Crystal record: Y4SnGe3 (Cm)

Y4SnGe3 was built from YSi (Cmcm) by replacing Si by Sn, then replacing 75% of the Sn by Ge in an ordered pattern.

Method
The DFT code relaxed the cell in r2SCAN, with the DFT code's soft PAW datasets, plane waves to 500 eV, Gaussian smearing of 0.1 eV. A copy was also relaxed with the hybrid HSE06, PBEsol and the machine-learned potential MACE-MPA-0.

Computing times, on virtual CPUs of a shared AMD EPYC server
Method | k-points | One run
r2SCAN | 7×6×6 | 2.2 min on 1 CPU
PBEsol | 7×6×6 | 82 s on 1 CPU
HSE06 | 6×5×5 | 1.8 min on 4 CPUs
MACE-MPA-0 | n/a | under 1 s on 1 CPU
One run is the wall time to compute the 8-atom cell from scratch, at fixed geometry with those k-points, plus any analysis of its bands, orbitals and charges, which differs between methods.

HSE06 tends to make a metal's bands too wide and its moments too large, so a GGA is often nearer to measurement. The density of states is a broadened average over interpolated bands, and can be 20% or more from the value at the Fermi level itself.

Structure
The crystal is monoclinic (Cm). Its primitive cell in extended XYZ format, in Å:
8
Lattice="2.1829 -5.4559 0 4.3579 -0.0032 4.0335 -4.3579 0.0032 4.0335" pbc="T T T"
Ge -2.174 -0.966 5.085
Ge 2.184 -0.969 4.999
Ge 4.362 -4.539 3.025
Sn -0.003 -4.515 3.025
Y 2.179 -3.929 1.003
Y 2.179 -3.929 5.047
Y -0.002 -1.531 7.059
Y 0.008 -1.445 3.025

Properties
Property | r2SCAN | HSE06 | PBEsol | MACE-MPA-0
Formation energy (eV/atom) | −0.937 | −0.940 | −0.916 | −0.849
Volume per atom (Å³) | 23.97 | 23.85 | 23.20 | 24.20
Bulk modulus (GPa) | n/a | n/a | n/a | 74
Density of states within 0.4 eV of E_F (states/eV per atom) | 0.48 | 0.41 | 0.52 | n/a

It has no band gap in r2SCAN, and the states at the Fermi level are mainly Y d. It has none in HSE06 either.

Stability
At 0 K, r2SCAN finds no imaginary vibration at the zone centre. Its r2SCAN energy of mixing from YSn and YGe in the Cmcm structure is +29 meV/atom.